Hexagonal Zn2InCrO5 from first principles

The starting structure is that of Zn2InGaO5 (P63/mmc), with Ga replaced by Cr.

Method
VASP relaxed the atoms and the lattice in PBE+U, with PBE PAW potentials (O, Cr_pv, Zn, In_d), a 520 eV cutoff, Gaussian smearing of 0.05 eV, U = 3.7 eV on Cr d and 8×8×1 k-points along the computed cell's own vectors. r2SCAN was run once at that geometry, with no U, from the same starting spins. Its potential for Cr has the 3p shell in the core. The spins are collinear and spin–orbit coupling is left out, so no moment has an orbital part. An atom's moment is the part within a sphere round it, so the atoms' moments needn't add up to the cell's. In a test, such moments on V to Ni lay typically 0.2 to 0.4 μB from measured ordered moments. In a test, a search of spin orders like the one below ended with antiparallel spins for three in four known antiferromagnets, and with parallel ones for seven in eight ferromagnets.

Computing times, on virtual CPUs of a shared server
Method | k-points | Work | Runs | Total CPU time
PBE+U (VASP) | 8×8×1 | 1 cell of 18 atoms, relaxed | 4 | 86 min
r2SCAN (VASP) | 8×8×1 | 1 cell of 18 atoms, fixed geometry | 1 | 41 min
A total includes any relaxation, mostly from another method's geometry, and further runs for band edges, spin states, other properties or references, whose cells and meshes can differ.

In a metal, r2SCAN tends to overstate moments. The PBE+U formation energy is against the pure elements, each relaxed by the same method but with no U on Cr. It includes the fitted corrections of Wang et al. (2021) that the Materials Project uses: −0.687 eV for each O and −1.999 eV for each Cr. In a test on known compounds, such values lay typically 0.05 eV per atom from measured enthalpies, and over 0.18 in one case of ten. It doesn't show whether the crystal is stable against other compounds.

Structure
The crystal is hexagonal, P63/mmc (No. 194), with a = 3.355 Å, c = 22.832 Å. These and the sites are of the conventional cell, and the computed one has 18 atoms.

Element | Site | Position | Spin moment in PBE+U (μB) | Spin moment in r2SCAN (μB)
O | 4f | 2/3, 1/3, 0.0477 | 0.00 | 0.00
O | 4e | 0, 0, 0.1616 | −0.02 | 0.00
O | 2d | 2/3, 1/3, 1/4 | −0.14 | −0.06
Cr | 2b | 0, 0, 1/4 | 3.03 | 2.92
Zn | 4f | 2/3, 1/3, 0.1347 | 0.01 | 0.01
In | 2a | 0, 0, 0 | 0.00 | 0.00

Results
Property | Method and value
Net spin moment of the 18-atom cell | PBE+U gives 6.00 μB, r2SCAN gives 6.00 μB
Formation energy | PBE+U gives −1.906 eV/atom
Volume | PBE+U gives 12.37 Å³ per atom

In PBE+U the state given has parallel spins, and no gap or one of under 0.1 eV. Its spins started with sizes of 4 μB on Cr. The crystal was first relaxed from a start with parallel spins, and one other pattern of signs was then tried at that geometry. The first state is the one given. The other had antiparallel spins that cancel, and lay within 1 meV per atom of Cr of it, above or below. So small a difference leaves the true order open. The relaxation kept the symmetry of the atoms and their starting spins. Any distortions of under 0.02 Å were then averaged out.